Sc2AgC (R-3m)

This crystal was modelled from Y2AgC (R-3m) by replacing Y by Sc.

Method
We optimised the atoms and lattice with plane-wave r2SCAN in our DFT code, keeping the symmetry. For comparison we relaxed it with PBEsol (our DFT code).

Computing times, on virtual CPUs of a shared AMD EPYC server
Method | k-points | One run
r2SCAN (our DFT code) | 12×12×12 | 44 s on 1 CPU
PBEsol (our DFT code) | 12×12×12 | 30 s on 1 CPU
r2SCAN+SOC (our DFT code) | 12×12×12 | 1.8 min on 1 CPU
mBEEF (VASP) | 12×12×12 | not given
HSE06 (our DFT code) | 10×10×10 | 57 s on 6 CPUs
HISS (our DFT code) | 10×10×10 | 58 s on 6 CPUs
One run is the wall time to compute the 4-atom cell from scratch, at fixed geometry with those k-points, plus any analysis of its bands, orbitals and charges, which differs between methods.

The formation energy's elemental references include diamond-cubic C. The plasma energy is the unscreened one, from the bands' slopes on the Fermi surface, which was sampled on a fine grid of its own, and not on the k-mesh. It is not the plasmon's energy, which is shifted by transitions between bands. Among metals that have been measured, Drude fits to optical data mostly come within 10% of such values for simple and noble metals. They are up to about 40% lower for transition metals and their compounds, and lower still for strongly correlated ones. The mean over directions is a root mean square. The product ρλ of resistivity and mean free path follows from the Fermi surface alone, which was sampled on a fine grid of its own, and not on the k-mesh. It assumes one mean free path λ for all electrons, and gives neither ρ nor λ by itself. The smaller it is, the less resistivity a thin film's or wire's surfaces add. As a guide to real films it is rough: among metals that have been measured, fits to resistivity against thickness match it for some, and are larger for most, at times tenfold. The mean over directions is a harmonic one.

Structure
Trigonal, R-3m (No. 166, hexagonal axes), with a = 3.381 Å, c = 20.741 Å
C 3b (0, 0, 1/2)
Sc 6c (0, 0, 0.2244)
Ag 3a (0, 0, 0)

Properties
Property | r2SCAN | PBEsol
Formation energy (eV/atom) | −0.476 | −0.398
Volume per atom (Å³) | 17.11 | 16.61
Drude plasma energy (mean over directions), in eV | 3.85 | 3.77
Resistivity times mean free path, ρλ (mean over directions), in 10⁻¹⁶ Ω m² | 11.9 | 11.4

It has no band gap in r2SCAN, and the states at the Fermi level are mainly Sc d. It has none in HSE06 or HISS either.

Stability
At 0 K, PBEsol finds an imaginary vibration in a supercell of 256 atoms, which may only come from too few k-points.